V5NbC3N3 (P3m1)

V5NbC3N3 was built from Ti5NbC3N3 (P3m1; itself made from TiN by substitution) by replacing Ti by V.

VASP relaxed the cell in PBE, with PBE PAW potentials (C, N, V_sv, Nb_sv), a 520 eV cutoff, Gaussian smearing of 0.1 eV. A copy was also relaxed with the machine-learned potential MACE-MPA-0.

Computing times, on virtual CPUs of a shared server
Method | k-points | One run
PBE (VASP) | 11×11×2 | 7.2 min on 1 CPU
r2SCAN (VASP) | 11×11×2 | 3.5 min on 6 CPUs
MACE-MPA-0 | n/a | under 1 s on 1 CPU
One run is the wall time to compute the 12-atom cell from scratch, at fixed geometry with those k-points, plus any analysis of its bands, orbitals and charges, which differs between methods.

The density of states is a broadened average over interpolated bands, and can be 20% or more from the value at the Fermi level itself. The formation energy's elemental references include diamond-cubic C.

The crystal is trigonal, P3m1 (No. 156), with a = 2.975 Å, c = 14.549 Å. Its sites are C 1a (0, 0, 0.2445), 1c (2/3, 1/3, 0.5945), 1b (1/3, 2/3, 0.9185); N 1c (2/3, 1/3, 0.0816), 1b (1/3, 2/3, 0.4091), 1a (0, 0, 0.7561); V 1a (0, 0, 0.9939), 1b (1/3, 2/3, 0.1686), 1c (2/3, 1/3, 0.3192), 1b (1/3, 2/3, 0.6673), 1c (2/3, 1/3, 0.8422); Nb 1a (0, 0, 0.5046).

At 0 K, MACE-MPA-0 finds no imaginary vibration in a supercell of 48 atoms.

Method | Formation energy (eV/atom) | Volume per atom (Å³) | Bulk modulus (GPa) | Density of states within 0.4 eV of E_F (states/eV per atom)
PBE | −0.755 | 9.29 | n/a | 0.55
MACE-MPA-0 | −0.746 | 9.25 | 305 | n/a

It has no band gap in PBE, and the states at the Fermi level are mainly V d. The tight-binding model GFN1-xTB disagrees on the volume per atom, giving 8.32 Å³.